Crystal record: MgYAu4 (F-43m)

MgYAu4 was derived from MgYNi4 (F-43m) by replacing Ni by Co, then replacing Co by Au.

Our DFT code relaxed the cell in r2SCAN, with our DFT code's soft PAW datasets, plane waves to 500 eV, Gaussian smearing of 0.1 eV. A copy was also relaxed with the hybrid HSE06 (our DFT code), PBEsol (our DFT code) and the machine-learned potential PET-OMat-S.

Computing times, on virtual CPUs of a shared AMD EPYC server
Method | k-points | One run
r2SCAN (our DFT code) | 9×9×9 | 60 s on 1 CPU
r2SCAN (VASP) | 9×9×9 | not given
PBEsol (our DFT code) | 9×9×9 | 33 s on 1 CPU
r2SCAN+rVV10 (our DFT code) | 9×9×9 | 32 s on 1 CPU
HSE06 (our DFT code) | 7×7×7 | 64 s on 6 CPUs
HSE12s (our DFT code) | 7×7×7 | 51 s on 6 CPUs
PET-OMat-S | n/a | 1.1 s on 1 CPU
One run is the wall time to compute the 6-atom cell from scratch, at fixed geometry with those k-points, plus any analysis of its bands, orbitals and charges, which differs between methods.

A machine-learned potential finds that this structure, once disturbed, distorts and gains at least 19 meV per atom. HSE06 tends to make a metal's bands too wide and its moments too large, so a GGA is often nearer to measurement. The density of states is a broadened average over interpolated bands, and can be 20% or more from the value at the Fermi level itself.

The crystal is cubic (F-43m). Its primitive cell in fractional coordinates:
a, b, c = 5.53, 5.53, 5.53 Å; α, β, γ = 60°, 60°, 60°
Mg 0.75 0.75 0.75
Au 0.3754 0.8737 0.3754
Au 0.3754 0.3754 0.8737
Au 0.3754 0.3754 0.3754
Au 0.8737 0.3754 0.3754
Y 0 0 0

Property | r2SCAN | HSE06 | PBEsol | PET-OMat-S
Formation energy (eV/atom) | −0.529 | −0.526 | −0.534 | −0.522
Volume per atom (Å³) | 19.93 | 20.09 | 19.46 | 20.32
Bulk modulus (GPa) | n/a | 110 | 123 | 100
Density of states at E_F (states/eV per atom) | 0.54 | 0.49 | 0.57 | n/a
Shear modulus (GPa) | n/a | n/a | 30 | 25
Debye temperature from elasticity (K) | n/a | n/a | 193 | 177
Highest phonon at Γ (cm⁻¹) | 217 | 214 | 226 | 211

It has no band gap in r2SCAN. It has none in HSE06 or HSE12s either.

At 0 K, r2SCAN finds it unstable, with imaginary vibration at the zone centre (down to 32i cm⁻¹).